Computed properties of ScTaAu2 (Cmcm)

This crystal was built from ScTaCu2 (Cmcm; itself made from ZrRh by substitution) by replacing Cu by Au.

Method
GPAW relaxed the cell in PBE, with GPAW's PBE PAW data sets, plane waves to 550 eV, Gaussian smearing of 0.1 eV. A copy was also relaxed with the machine-learned potential PET-OMat-S.

Computing times, on virtual CPUs of a shared server
Method | k-points | One run
PBE (GPAW) | 12×8×12 | 6.5 min on 8 CPUs
PET-OMat-S | n/a | under 1 s on 1 CPU
One run is the wall time to compute the 8-atom cell from scratch, at fixed geometry with those k-points, plus any analysis of its bands, orbitals and charges, which differs between methods.

The density of states is a broadened average over interpolated bands, and can be 20% or more from the value at the Fermi level itself.

Structure
The crystal is orthorhombic (Cmcm). Its primitive cell in fractional coordinates:
a, b, c = 3.163, 4.63, 10.396 Å; α, β, γ = 90°, 81.25°, 90°
Sc 0.3036 0.75 0.3929
Sc 0.6964 0.25 0.6071
Au 0.0769 0.25 0.8461
Au 0.9231 0.75 0.1539
Au 0.1647 0.75 0.6705
Au 0.8353 0.25 0.3295
Ta 0.4562 0.25 0.0876
Ta 0.5438 0.75 0.9124

Properties
Property | Method and value
Formation energy (eV/atom) | PBE gives −0.380, PET-OMat-S gives −0.390
Volume per atom (Å³) | PBE gives 18.80, PET-OMat-S gives 18.78
Bulk modulus (GPa) | PET-OMat-S gives 136
Density of states at E_F (states/eV per atom) | PBE gives 0.64

It has no band gap in PBE.

Stability
At 0 K, PET-OMat-S finds no imaginary vibration in a supercell of 64 atoms.